Relaxed structures: Rh3Pb2Se2

In Rh3Pb2Se2, every Rh atom was replaced by Ru or Pd. Each began in the structure of Rh3Pb2Se2, and the atoms and the lattice relaxed within its symmetry.

Rh3Pb2Se2 (R-3m), relaxed in AM05 (VASP):
{"group": "R-3m", "cell": {"a": 5.702, "c": 14.397}, "sites": [["Pb", "3a", 0, 0, 0], ["Pb", "3b", 0, 0, 0.5], ["Rh", "9e", 0, 0.5, 0], ["Se", "6c", 0, 0, 0.2111]]}

Ru3Pb2Se2 (R-3m), spin-polarized, unstable to distortion according to a learned potential, relaxed in r2SCAN (VASP):
{"group": "R-3m", "cell": {"a": 5.752, "c": 14.48}, "sites": [["Pb", "3a", 0, 0, 0], ["Pb", "3b", 0, 0, 0.5], ["Ru", "9e", 0, 0.5, 0], ["Se", "6c", 0, 0, 0.2107]]}

Ru3Pb2Se2 (R-3m), spin-polarized, unstable to distortion according to a learned potential, relaxed in PBEsol (GPAW):
{"group": "R-3m", "cell": {"a": 5.69, "c": 14.255}, "sites": [["Pb", "3a", 0, 0, 0], ["Pb", "3b", 0, 0, 0.5], ["Ru", "9e", 0, 0.5, 0], ["Se", "6c", 0, 0, 0.2093]]}

Ru3Pb2Se2 (R-3m), spin-polarized, unstable to distortion according to a learned potential, relaxed in AM05 (VASP):
{"group": "R-3m", "cell": {"a": 5.675, "c": 14.257}, "sites": [["Pb", "3a", 0, 0, 0], ["Pb", "3b", 0, 0, 0.5], ["Ru", "9e", 0, 0.5, 0], ["Se", "6c", 0, 0, 0.2096]]}

Pd3Pb2Se2 (R-3m), relaxed in PBEsol (GPAW):
{"group": "R-3m", "cell": {"a": 5.895, "c": 14.561}, "sites": [["Pb", "3a", 0, 0, 0], ["Pb", "3b", 0, 0, 0.5], ["Pd", "9e", 0, 0.5, 0], ["Se", "6c", 0, 0, 0.2114]]}

Pd3Pb2Se2 (R-3m), relaxed in AM05 (VASP):
{"group": "R-3m", "cell": {"a": 5.888, "c": 14.588}, "sites": [["Pb", "3a", 0, 0, 0], ["Pb", "3b", 0, 0, 0.5], ["Pd", "9e", 0, 0.5, 0], ["Se", "6c", 0, 0, 0.2122]]}
